Computed properties of Ca4Cu8SnGeAs6 (I-42m)

This crystal was modelled from Ca2Cu4GeAs3 (P-4m2) by replacing 50% of the Ge by Si in an ordered pattern, then replacing Si by Sn.

How was it computed?
The geometry is from r2SCAN (our DFT code, 500 eV cutoff) under symmetry constraints. Values from the hybrid HSE06 (our DFT code) and PBEsol (our DFT code) follow a separate relaxation.

Computing times, on virtual CPUs of a shared AMD EPYC server
Method | k-points | One run
r2SCAN (our DFT code) | 6×6×6 | 2.6 min on 2 CPUs
r2SCAN (VASP) | 6×6×6 | not given
PBEsol (our DFT code) | 6×6×6 | 3.5 min on 1 CPU
r2SCAN+SOC (our DFT code) | 6×6×6 | 3.1 min on 6 CPUs
HSE06 (our DFT code) | 6×6×6 | 2 min on 16 CPUs
HSE03 (our DFT code) | 6×6×6 | 2.2 min on 16 CPUs
One run is the wall time to compute the 20-atom cell from scratch, at fixed geometry with those k-points, plus any analysis of its bands, orbitals and charges, which differs between methods.

HSE06 tends to make a metal's bands too wide and its moments too large, so a GGA is often nearer to measurement. The density of states is a broadened average over interpolated bands, and can be 20% or more from the value at the Fermi level itself.

Where are the atoms?
The crystal is tetragonal (I-42m). Its primitive cell in extended XYZ format, in Å:
20
Lattice="-4.1389 4.1389 0 -4.1389 -4.1389 0 4.1389 0 10.4461" pbc="T T T"
Ca -4.134 -2.069 2.448
Ca -4.143 2.069 2.448
Ca 2.069 0.004 7.998
Ca -2.069 -0.004 7.998
Cu 0 0 0
Cu -4.139 0 0
Cu -2.069 -2.069 0.014
Cu -2.069 -2.069 10.433
Cu -0.096 2.069 6.697
Cu 0.096 -2.069 6.697
Cu -6.208 -0.096 3.75
Cu -2.069 0.096 3.75
Sn -2.069 -2.069 5.223
Ge -2.069 2.069 5.223
As 0 0 5.223
As -4.139 0 5.223
As -0.01 2.069 9.058
As 0.01 -2.069 9.058
As -6.208 -0.01 1.388
As -2.069 0.01 1.388

What is known of its stability?
At 0 K, the machine-learned potential PET-OMAD-S finds no imaginary vibration in a supercell of 80 atoms.

What does the calculation predict?
Method | Formation energy (eV/atom) | Volume per atom (Å³) | Density of states within 0.4 eV of E_F (states/eV per atom)
r2SCAN | −0.548 | 17.89 | 0.26
HSE06 | −0.557 | 18.22 | 0.22
PBEsol | −0.508 | 17.50 | 0.27

It has no band gap in r2SCAN, and the states at the Fermi level are mainly As p and Cu d. It has none in HSE06 or HSE03 either.